Relaxed structures: MgZnGe2O6

In MgZnGe2O6, one O atom in 24 (3-fold site) was replaced by H, N or F. All runs used one cell of 40 atoms, in which the atoms and the lattice relaxed.

MgZnGe2O6 (R3), relaxed in r2SCAN:
{"group": "R3", "cell": {"a": 4.953, "c": 13.819}, "sites": [["Ge", "3a", 0, 0, 0.156], ["Ge", "3a", 0, 0, 0.8456], ["Mg", "3a", 0, 0, 0.6413], ["O", "9b", 0.0161, 0.636, 0.4215], ["O", "9b", 0.0386, 0.3494, 0.9082], ["Zn", "3a", 0, 0, 0.3681]]}

H substituting for O (3-fold site) in MgZnGe2O6 (R3), 1 in 24, relaxed in r2SCAN:
40
Lattice="0.0071 5.7344 4.578 -4.9736 -2.8801 4.5858 5.0205 -2.8989 4.6251" pbc="T T T"
Ge -0.018 -0.015 2.104
O 0.642 -1.366 3.415
O -1.487 0.126 3.398
O 0.85 1.25 3.386
Zn 2.518 -1.462 4.12
Zn -2.553 -1.41 4.093
Zn -0.013 2.907 4.105
Mg 0.068 0.072 4.895
O -3.356 -2.737 5.829
H -0.674 -1.789 5.847
O -3.183 -0.033 5.818
O 1.773 -2.764 5.899
O 4.062 -1.549 5.897
O 1.828 -0.098 5.872
O -0.831 1.579 5.881
O 1.54 2.753 5.877
O -0.667 4.197 5.851
Ge 0.079 -2.932 6.71
Ge -2.489 1.436 6.711
Ge 2.507 1.415 6.732
Ge 2.535 -1.464 7.065
Ge -2.526 -1.442 7.062
Ge 0.017 2.853 7.061
O 0.651 -4.264 7.98
O -1.471 -2.772 7.964
O 0.906 -1.65 7.983
O 3.157 0.045 7.99
O -1.84 0.102 7.976
O -3.994 1.567 7.956
O 1.012 1.551 7.989
O 3.39 2.633 7.986
O -1.609 2.695 7.999
Zn 0.015 -0.018 8.703
Mg 0.017 -2.89 9.536
Mg -2.463 1.406 9.542
Mg 2.543 1.381 9.548
O -0.637 1.286 10.433
O -0.825 -1.314 10.454
O 1.575 -0.124 10.479
Ge 0.032 -0.054 11.626

H substituting for O (3-fold site) in MgZnGe2O6 (R3), 1 in 24, relaxed in PBEsol:
40
Lattice="0.0085 5.7435 4.59 -5.0162 -2.9022 4.6185 5.0227 -2.8962 4.6295" pbc="T T T"
Ge -0.029 -0.02 2.104
O 0.637 -1.365 3.43
O -1.505 0.115 3.407
O 0.821 1.266 3.413
Zn 2.519 -1.457 4.123
Zn -2.57 -1.424 4.075
Zn -0.027 2.934 4.124
Mg 0.048 0.067 4.912
O 1.732 -2.762 5.907
O -3.367 -2.734 5.885
H -0.747 -1.771 5.86
O 4.046 -1.548 5.889
O -3.159 -0.1 5.853
O 1.818 -0.101 5.878
O -0.842 1.573 5.902
O 1.536 2.762 5.888
O -0.676 4.192 5.855
Ge 0.039 -2.927 6.733
Ge -2.501 1.425 6.741
Ge 2.511 1.418 6.745
Ge -2.598 -1.464 7.14
Ge 2.515 -1.465 7.078
Ge 0.012 2.849 7.085
O 0.617 -4.269 8.018
O -1.517 -2.77 7.998
O 0.878 -1.661 8.017
O 3.149 0.049 8.014
O -1.851 0.062 8.005
O -4.012 1.549 8.002
O 1.007 1.546 8.021
O 3.391 2.646 8.009
O -1.628 2.682 8.035
Zn 0.007 -0.021 8.733
Mg 0.002 -2.912 9.584
Mg -2.499 1.396 9.588
Mg 2.518 1.384 9.575
O -0.851 -1.331 10.496
O 1.544 -0.139 10.502
O -0.667 1.288 10.465
Ge 0 -0.061 11.669

N substituting for O (3-fold site) in MgZnGe2O6 (R3), 1 in 24, spin-polarized, relaxed in r2SCAN:
40
Lattice="-0.0054 5.7029 4.5853 -4.9659 -2.8856 4.6335 4.9627 -2.8898 4.6273" pbc="T T T"
Ge -0.003 -0.013 2.119
O 0.642 -1.369 3.379
O -1.495 0.127 3.386
O 0.86 1.224 3.381
Zn 2.475 -1.466 4.144
Zn -2.493 -1.409 4.148
Zn -0.007 2.864 4.105
Mg 0.028 0.023 4.916
O 1.666 -2.759 5.915
O -3.329 -2.739 5.892
O 4.004 -1.566 5.894
N -0.942 -1.536 5.917
O -3.2 -0.096 5.893
O 1.802 -0.109 5.889
O -0.86 1.567 5.89
O 1.51 2.721 5.871
O -0.676 4.183 5.852
Ge -2.498 1.389 6.742
Ge 2.473 1.395 6.748
Ge 0.014 -2.924 6.772
Ge -2.484 -1.486 7.09
Ge 2.479 -1.472 7.069
Ge -0.01 2.827 7.057
O 0.634 -4.268 8.029
O 0.858 -1.664 8.015
O -1.85 0.039 8.009
O 3.11 0.028 8.009
O -3.983 1.53 8.005
O 0.977 1.53 8
O -1.621 2.648 8.017
O 3.344 2.615 7.998
O -1.515 -2.794 8.066
Zn -0.003 -0.031 8.754
Mg -0.03 -2.915 9.597
Mg -2.491 1.369 9.576
Mg 2.48 1.364 9.575
O -0.858 -1.328 10.517
O 1.512 -0.158 10.51
O -0.682 1.282 10.491
Ge -0.009 -0.073 11.686

N substituting for O (3-fold site) in MgZnGe2O6 (R3), 1 in 24, spin-polarized, relaxed in PBEsol:
40
Lattice="-0.0093 5.7288 4.5899 -4.9842 -2.8941 4.6366 4.9685 -2.8956 4.6187" pbc="T T T"
Ge -0.009 -0.011 2.119
O 0.641 -1.369 3.387
O -1.505 0.126 3.395
O 0.857 1.23 3.388
Zn 2.478 -1.47 4.134
Zn -0.007 2.875 4.098
Zn -2.488 -1.42 4.176
Mg 0.019 0.026 4.929
O 1.66 -2.753 5.896
O -3.347 -2.743 5.889
O 4 -1.566 5.881
N -0.972 -1.536 5.904
O -3.218 -0.095 5.891
O 1.804 -0.103 5.88
O -0.869 1.583 5.889
O 1.501 2.737 5.865
O -0.682 4.202 5.852
Ge -2.513 1.397 6.742
Ge 2.475 1.407 6.743
Ge -0.002 -2.925 6.751
Ge -2.496 -1.487 7.095
Ge 2.474 -1.47 7.064
Ge -0.017 2.846 7.062
O 0.642 -4.271 8.026
O 0.84 -1.657 8.009
O -1.862 0.048 8.02
O 3.112 0.037 8.013
O -3.997 1.537 8.018
O 0.975 1.54 8.007
O 3.344 2.633 8.003
O -1.636 2.662 8.028
O -1.524 -2.808 8.069
Zn -0.011 -0.022 8.749
Mg -0.045 -2.918 9.591
Mg -2.511 1.381 9.587
Mg 2.474 1.379 9.578
O -0.869 -1.32 10.511
O 1.499 -0.151 10.498
O -0.693 1.288 10.483
Ge -0.019 -0.059 11.689

F substituting for O (3-fold site) in MgZnGe2O6 (R3), 1 in 24, relaxed in r2SCAN:
40
Lattice="0.0015 5.7228 4.6048 -5.0208 -2.9028 4.655 5.0084 -2.8939 4.6472" pbc="T T T"
Ge -0.036 -0.034 2.114
O 0.646 -1.363 3.397
O -1.524 0.105 3.394
O 0.794 1.26 3.439
Zn -2.545 -1.443 4.089
Zn 2.52 -1.437 4.114
Zn -0.052 2.927 4.17
Mg 0.041 0.046 4.934
F -0.814 -1.534 5.803
O 1.651 -2.771 5.95
O 4.025 -1.566 5.909
O -3.149 -0.133 5.925
O 1.823 -0.11 5.893
O -0.851 1.554 5.932
O 1.535 2.746 5.913
O -0.695 4.175 5.872
O -3.359 -2.716 5.955
Ge -2.492 1.41 6.789
Ge 2.496 1.4 6.773
Ge 0.06 -2.992 6.864
Ge 2.5 -1.471 7.095
Ge 0.008 2.825 7.103
Ge -2.654 -1.454 7.215
O -1.516 -2.736 7.971
O 0.863 -1.685 8.047
O -1.866 0.025 8.048
O 3.122 0.03 8.038
O -4.016 1.521 8.045
O 0.99 1.525 8.039
O 3.376 2.628 8.027
O 0.599 -4.309 8.108
O -1.627 2.643 8.056
Zn -0.007 -0.041 8.773
Mg -2.511 1.385 9.644
Mg 2.476 1.371 9.606
Mg 0.01 -2.935 9.686
O -0.678 1.3 10.545
O -0.867 -1.353 10.561
O 1.525 -0.163 10.569
Ge -0.018 -0.109 11.734

F substituting for O (3-fold site) in MgZnGe2O6 (R3), 1 in 24, relaxed in PBEsol:
40
Lattice="0.0031 5.7385 4.6061 -5.0319 -2.9126 4.6569 5.0266 -2.906 4.6554" pbc="T T T"
Ge -0.03 -0.033 2.114
O 0.654 -1.364 3.409
O -1.524 0.1 3.404
O 0.798 1.264 3.443
Zn -2.554 -1.448 4.074
Zn 2.53 -1.442 4.113
Zn -0.049 2.932 4.164
Mg 0.043 0.042 4.943
F -0.829 -1.538 5.821
O -3.358 -2.721 5.95
O 4.037 -1.576 5.912
O -3.149 -0.14 5.92
O 1.836 -0.12 5.891
O -0.849 1.562 5.929
O 1.539 2.75 5.911
O -0.689 4.183 5.868
O 1.66 -2.779 5.953
Ge -2.497 1.413 6.79
Ge 2.505 1.401 6.776
Ge 0.065 -3.005 6.872
Ge 2.513 -1.48 7.105
Ge 0.012 2.832 7.108
Ge -2.65 -1.461 7.215
O -1.515 -2.752 7.988
O 0.996 1.521 8.05
O 3.384 2.634 8.043
O 0.606 -4.324 8.127
O 0.868 -1.694 8.066
O -1.862 0.024 8.058
O 3.139 0.03 8.052
O -4.023 1.519 8.053
O -1.632 2.65 8.07
Zn -0.002 -0.046 8.776
Mg 2.491 1.37 9.618
Mg 0.018 -2.947 9.703
Mg -2.512 1.384 9.653
O -0.671 1.297 10.548
O -0.863 -1.355 10.562
O 1.532 -0.168 10.573
Ge -0.013 -0.115 11.745
